Relaxed structures: IrMoO5

In IrMoO5, a fraction x of the Mo atoms was replaced by W. Every composition used one cell of 14 atoms with 2 of these sites, and the atoms and the lattice relaxed.

IrMoO5 (Pm), relaxed in PBEsol (VASP):
{"group": "Pm", "cell": {"a": 3.906, "b": 3.755, "c": 6.471, "beta": 107.56}, "sites": [["Ir", "1a", 0.1517, 0, 0.3033], ["Mo", "1a", 0.8515, 0, 0.7032], ["O", "1a", 0.3174, 0, 0.6349], ["O", "1a", 0.6853, 0, 0.3705], ["O", "1a", 0.9956, 0, 0.9911], ["O", "1b", 0.1522, 0.5, 0.3042], ["O", "1b", 0.8464, 0.5, 0.6929]]}

IrWO5 (Pm), relaxed in PBEsol (VASP):
{"group": "Pm", "cell": {"a": 3.92, "b": 3.774, "c": 6.478, "beta": 107.59}, "sites": [["Ir", "1a", 0.1514, 0, 0.3023], ["O", "1a", 0.3196, 0, 0.6395], ["O", "1a", 0.6849, 0, 0.3696], ["O", "1a", 0.9953, 0, 0.99], ["O", "1b", 0.1548, 0.5, 0.3094], ["O", "1b", 0.8443, 0.5, 0.69], ["W", "1a", 0.8497, 0, 0.6992]]}
